LaGdCr2O6 (P4/mmm)

The starting structure is that of LaCeAl2O6 (P4/mmm), with Ce replaced by Gd, and Al replaced by Cr.

VASP relaxed the atoms and the lattice in PBE+U, with PBE PAW potentials (O, Cr_pv, La, Gd), a 520 eV cutoff, Gaussian smearing of 0.05 eV, U = 3.7 eV on Cr d, U = 6 eV on Gd f and 4×4×3 k-points along the computed cell's own vectors. The spins are collinear and spin–orbit coupling is left out, so no moment has an orbital part. An atom's moment is the part within a sphere round it, so the atoms' moments needn't add up to the cell's. In a test, such moments on V to Ni lay typically 0.2 to 0.4 μB from measured ordered moments. In a test, a search of spin orders like the one below ended with antiparallel spins for three in four known antiferromagnets, and with parallel ones for seven in eight ferromagnets.

Computing times, on virtual CPUs of a shared server
Method | k-points | Work | Runs | Total CPU time
PBE+U (VASP) | 4×4×3 | 1 cell of 20 atoms, relaxed | 8 | 9.8 h
A total includes any relaxation, mostly from another method's geometry, and further runs for band edges, spin states, other properties or references, whose cells and meshes can differ.

A machine-learned potential finds that the relaxed structure, once disturbed, distorts and gains about 153 meV per atom or more. The PBE+U formation energy is against the pure elements, each relaxed by the same method but with no U on Cr. It includes the fitted corrections of Wang et al. (2021) that the Materials Project uses: −0.687 eV for each O and −1.999 eV for each Cr. In a test on known compounds, such values lay typically 0.05 eV per atom from measured enthalpies, and over 0.18 in one case of ten. It doesn't show whether the crystal is stable against other compounds.

The crystal is tetragonal (P4/mmm). Its 20-atom cell in fractional coordinates:
a, b, c = 5.504, 5.504, 7.78 Å; α, β, γ = 90°, 90°, 90°
O 0 0 0
O 0 0 0.5
O 0.75 0.25 0.2444
O 0.75 0.25 0.7556
O 0.75 0.75 0.2444
O 0.75 0.75 0.7556
O 0.5 0.5 0
O 0.5 0.5 0.5
O 0.25 0.75 0.2444
O 0.25 0.75 0.7556
O 0.25 0.25 0.2444
O 0.25 0.25 0.7556
Cr 0 0 0.2477
Cr 0 0 0.7523
Cr 0.5 0.5 0.2477
Cr 0.5 0.5 0.7523
La 0.5 0 0.5
La 0 0.5 0.5
Gd 0.5 0 0
Gd 0 0.5 0

Spin moments in μB, in the same order of atoms:
PBE+U: 0.00 0.00 0.00 0.00 0.00 0.00 0.00 0.00 0.00 0.00 0.00 0.00 2.84 −2.84 −2.84 2.84 0.00 0.00 6.85 −6.85

Property | Method and value
Net spin moment of the 20-atom cell | PBE+U gives 0.00 μB
Formation energy | PBE+U gives −3.036 eV/atom
Volume | PBE+U gives 11.78 Å³ per atom

In PBE+U the state given has antiparallel spins that cancel, and a gap at the computed k-points. Its spins started with sizes of 4 μB on Cr and 7 μB on Gd. The cell was doubled to hold this order. The crystal was first relaxed from a start with parallel spins, and two other patterns of signs were then tried at that geometry. The lower lay 64 meV per atom of Cr or Gd below the first state, so it was relaxed in its turn and is the one given. The first had parallel spins, with a net moment of 26.00 μB for this cell. An order that wasn't tried may lie lower. The relaxation kept the symmetry of the atoms and their starting spins. Any distortions of under 0.02 Å were then averaged out.